Relaxed structures: Lu3ScC2F4

In Lu3ScC2F4, every Sc atom was replaced by Al, Ga, Y or In. Each began in the structure of Lu3ScC2F4, and the atoms and the lattice relaxed within its symmetry.

Lu3ScC2F4 (Cm), relaxed in r2SCAN (doubtful: two programs disagree under PBEsol):
{"group": "Cm", "cell": {"a": 14.821, "b": 3.413, "c": 5.905, "beta": 97.65}, "sites": [["C", "2a", 0.4978, 0, 0.5027], ["C", "2a", 0.4986, 0.5, 0.9967], ["F", "2a", 0.1689, 0.5, 0.8916], ["F", "2a", 0.1697, 0, 0.3883], ["F", "2a", 0.3322, 0, 0.096], ["F", "2a", 0.3355, 0.5, 0.6248], ["Lu", "2a", 0.0872, 0.5, 0.1958], ["Lu", "2a", 0.0891, 0, 0.697], ["Lu", "2a", 0.4065, 0.5, 0.3034], ["Sc", "2a", 0.4146, 0, 0.8036]]}

Lu3ScC2F4 (Cm), relaxed in PBEsol (doubtful: two programs disagree under PBEsol):
{"group": "Cm", "cell": {"a": 15.885, "b": 3.39, "c": 5.861, "beta": 98.67}, "sites": [["C", "2a", 0.4978, 0, 0.5027], ["C", "2a", 0.4986, 0.5, 0.9965], ["F", "2a", 0.1582, 0, 0.3966], ["F", "2a", 0.1582, 0.5, 0.899], ["F", "2a", 0.3432, 0, 0.0881], ["F", "2a", 0.3467, 0.5, 0.6174], ["Lu", "2a", 0.0814, 0.5, 0.1999], ["Lu", "2a", 0.0828, 0, 0.701], ["Lu", "2a", 0.413, 0.5, 0.299], ["Sc", "2a", 0.4202, 0, 0.7997]]}

Lu3AlC2F4 (Cm), unstable to distortion according to a learned potential, relaxed in PBEsol (doubtful: two programs disagree under PBEsol):
{"group": "Cm", "cell": {"a": 14.218, "b": 3.391, "c": 5.942, "beta": 112.97}, "sites": [["Al", "2a", 0.0654, 0.5, 0.8734], ["C", "2a", 0.0007, 0.5, 0.5017], ["C", "2a", 0.0069, 0, 0.9905], ["F", "2a", 0.172, 0, 0.8541], ["F", "2a", 0.1993, 0.5, 0.3794], ["F", "2a", 0.3151, 0, 0.6713], ["F", "2a", 0.3213, 0.5, 0.1462], ["Lu", "2a", 0.113, 0, 0.4479], ["Lu", "2a", 0.395, 0.5, 0.5553], ["Lu", "2a", 0.4113, 0, 0.0802]]}

Lu3GaC2F4 (Cm), unstable to distortion according to a learned potential, relaxed in PBEsol (doubtful: two programs disagree under PBEsol):
{"group": "Cm", "cell": {"a": 15.229, "b": 3.397, "c": 5.915, "beta": 101.22}, "sites": [["C", "2a", 0.0054, 0, 0.019], ["C", "2a", 0.4973, 0, 0.5021], ["F", "2a", 0.1616, 0, 0.409], ["F", "2a", 0.1776, 0.5, 0.8597], ["F", "2a", 0.3368, 0, 0.0825], ["F", "2a", 0.3392, 0.5, 0.6061], ["Ga", "2a", 0.0508, 0.5, 0.2147], ["Lu", "2a", 0.1025, 0, 0.7056], ["Lu", "2a", 0.4069, 0.5, 0.3028], ["Lu", "2a", 0.422, 0, 0.7986]]}

YLu3C2F4 (Cm), relaxed in PBEsol (doubtful: two programs disagree under PBEsol):
{"group": "Cm", "cell": {"a": 15.855, "b": 3.46, "c": 5.989, "beta": 97.43}, "sites": [["C", "2a", 0.4986, 0, 0.5007], ["C", "2a", 0.4992, 0.5, 0.9986], ["F", "2a", 0.1579, 0.5, 0.8775], ["F", "2a", 0.1598, 0, 0.3983], ["F", "2a", 0.3418, 0, 0.1128], ["F", "2a", 0.342, 0.5, 0.6124], ["Lu", "2a", 0.0815, 0, 0.6945], ["Lu", "2a", 0.4153, 0, 0.8045], ["Lu", "2a", 0.4164, 0.5, 0.3044], ["Y", "2a", 0.0874, 0.5, 0.1963]]}

Lu3InC2F4 (Cm), relaxed in PBEsol (doubtful: two programs disagree under PBEsol):
{"group": "Cm", "cell": {"a": 13.828, "b": 3.571, "c": 6.163, "beta": 116.13}, "sites": [["C", "2a", 0.4981, 0, 0.4892], ["C", "2a", 0.4987, 0.5, 0.0043], ["F", "2a", 0.2, 0.5, 0.391], ["F", "2a", 0.2026, 0, 0.8549], ["F", "2a", 0.3141, 0.5, 0.1506], ["F", "2a", 0.3182, 0, 0.6464], ["In", "2a", 0.0723, 0.5, 0.8996], ["Lu", "2a", 0.1111, 0, 0.4477], ["Lu", "2a", 0.3917, 0.5, 0.5498], ["Lu", "2a", 0.3931, 0, 0.0665]]}

Lu3AlC2F4 (Cm), held on the lattice of Lu3ScC2F4, relaxed in r2SCAN (doubtful: two programs disagree under PBEsol):
{"group": "Cm", "cell": {"a": 14.813, "b": 3.413, "c": 5.904, "beta": 97.67}, "sites": [["Al", "2a", 0.0579, 0.5, 0.2112], ["C", "2a", 0.0068, 0, 0.0204], ["C", "2a", 0.4995, 0, 0.4992], ["F", "2a", 0.1586, 0, 0.369], ["F", "2a", 0.1798, 0.5, 0.8443], ["F", "2a", 0.3331, 0, 0.1066], ["F", "2a", 0.3357, 0.5, 0.6267], ["Lu", "2a", 0.1021, 0, 0.6972], ["Lu", "2a", 0.4066, 0.5, 0.3139], ["Lu", "2a", 0.4198, 0, 0.8115]]}

Lu3AlC2F4 (Cm), held on the lattice of Lu3ScC2F4, relaxed in PBEsol (doubtful: two programs disagree under PBEsol):
{"group": "Cm", "cell": {"a": 15.763, "b": 3.389, "c": 5.863, "beta": 96.89}, "sites": [["Al", "2a", 0.4442, 0, 0.7895], ["C", "2a", 0.0002, 0.5, 0.4976], ["C", "2a", 0.4939, 0.5, 0.9812], ["F", "2a", 0.155, 0, 0.3673], ["F", "2a", 0.1566, 0.5, 0.8839], ["F", "2a", 0.3296, 0, 0.1681], ["F", "2a", 0.3547, 0.5, 0.644], ["Lu", "2a", 0.0751, 0.5, 0.1838], ["Lu", "2a", 0.0859, 0, 0.6807], ["Lu", "2a", 0.4048, 0.5, 0.3039]]}
